Computed properties of MnCo3Ni (R3m)

This crystal was derived from FeCo3Ni (R3m; itself made from Co by substitution) by replacing Fe by Mn.

How was it computed?
The geometry is from r2SCAN (VASP, 500 eV cutoff) under symmetry constraints. Values from PBEsol (VASP) and the machine-learned potential PET-OMat-S follow a separate relaxation.

Computing times, on virtual CPUs of a shared Intel Xeon server
Method | k-points | One run
r2SCAN (VASP) | 17×17×17 | 9.8 min on 16 CPUs
PBEsol (VASP) | 17×17×17 | 3 min on 16 CPUs
r2SCAN+rVV10 (VASP) | 17×17×17 | 11 min on 16 CPUs
PET-OMat-S | n/a | under 1 s on 1 CPU
One run is the wall time to compute the 5-atom cell from scratch, at fixed geometry with those k-points, plus any analysis of its bands, orbitals and charges, which differs between methods.

r2SCAN tends to overstate a metal's moments. The formation energy's elemental references include antiferromagnetic fcc Mn. The density of states is a broadened average over interpolated bands, and can be 20% or more from the value at the Fermi level itself. The spins were started parallel, and another order may lie lower.

Where are the atoms?
The crystal is trigonal (R3m). Its primitive cell in JSON:
{"lattice_angstrom": [[2.56, 0.0, 0.0], [-1.28, -2.217, 0.0], [0.0, 1.478, -10.0753]], "species": ["Mn", "Co", "Co", "Co", "Ni"], "fractional": [[0.8003, 0.6007, 0.401], [0.9995, 0.999, 0.9985], [0.6009, 0.2017, 0.8026], [0.3983, 0.7967, 0.195], [0.201, 0.4019, 0.6029]]}

What is known of its stability?
At 0 K, PET-OMat-S finds no imaginary vibration in a supercell of 80 atoms.

What does the calculation predict?
Property | r2SCAN | PBEsol | PET-OMat-S
Formation energy (eV/atom) | 0.019 | 0.037 | 0.036
Spin moment per atom (μB) | 1.97 | 0.86 | n/a
Volume per atom (Å³) | 11.44 | 10.27 | 10.84
Bulk modulus (GPa) | n/a | n/a | 139
Density of states at E_F (states/eV per atom) | 0.70 | 1.33 | n/a

It has no band gap in r2SCAN, and the states at the Fermi level are mainly Co d and Ni d. The force field MEAM disagrees on the bulk modulus, giving 187 GPa.